Relaxed structures: Ga4Al4As3Sb5

In Ga4Al4As3Sb5, one Sb atom in 10 (site 5 of 5) was replaced by P or Te. All runs used one cell of 32 atoms, in which the atoms and the lattice relaxed.

P substituting for Sb (site 5 of 5) in Ga4Al4As3Sb5 (P1), 1 in 10, relaxed in PBE:
32
Lattice="-1.8596 4.2306 7.0856 1.8593 4.2299 -7.0853 -12.5289 -2.1149 -7.0708" pbc="T T T"
Al -7.958 2.094 -10.81
Ga -11.814 2.121 -9.514
As -9.405 2.123 -8.801
Ga -4.995 2.109 -7.587
Ga -8.936 -0.007 -7.508
Ga -8.904 4.238 -7.478
Sb -6.289 4.232 -6.699
Al -2.126 4.231 -5.543
Sb -10.352 -0.006 -5.219
Sb -10.39 4.235 -5.242
As 0.323 4.234 -4.931
Al -6.153 0.006 -4.139
Al -5.89 4.226 -4.078
Al -9.849 2.135 -3.723
P -3.547 4.227 -3.48
Sb -7.237 2.16 -3.113
Sb -7.213 6.302 -3.112
Al -3.15 2.25 -2.083
Al -3.167 6.21 -2.089
As -11.317 2.108 -1.724
Sb -0.552 2.14 -1.428
Sb -0.572 6.321 -1.438
Ga -6.849 2.119 -0.505
As -4.415 2.118 0.118
As -4.418 6.341 0.12
Sb -8.206 4.226 0.33
Ga -0.428 2.109 1.243
Ga -0.458 6.354 1.23
Al -3.912 4.229 1.414
As -1.503 4.228 2.121
Sb -5.446 4.234 3.602
Ga -1.222 4.227 4.621

Te substituting for Sb (site 5 of 5) in Ga4Al4As3Sb5 (P1), 1 in 10, relaxed in PBE:
32
Lattice="-1.882 4.3004 7.1577 1.8817 4.3011 -7.1582 -12.5702 -2.1497 -7.1139" pbc="T T T"
Al -8.03 2.146 -10.895
Ga -11.897 2.154 -9.61
As -9.466 2.152 -8.869
Ga -8.996 0.001 -7.58
Ga -5.013 2.141 -7.64
Ga -8.984 4.301 -7.572
Sb -6.329 4.301 -6.817
Al -1.952 4.301 -5.831
Sb -10.387 4.304 -5.25
Sb -10.38 -0.003 -5.243
As 0.404 4.302 -5.02
Al -6.186 0.002 -4.188
Al -6.224 4.301 -4.18
Al -9.918 2.156 -3.742
Te -3.568 4.299 -3.503
Sb -7.297 2.144 -3.112
Sb -7.291 6.46 -3.11
Ga -13.773 2.15 -2.453
Al -3.096 2.067 -1.939
Al -3.1 6.533 -1.941
As -11.348 2.148 -1.71
Sb -0.495 2.149 -1.418
Sb -0.5 6.455 -1.421
Ga -6.898 2.161 -0.484
As -4.445 2.17 0.156
As -4.443 6.429 0.157
Sb -8.243 4.302 0.335
Ga -0.421 2.151 1.271
Ga -0.428 6.451 1.267
Al -3.859 4.299 1.445
As -1.461 4.3 2.146
Sb -5.484 4.3 3.612
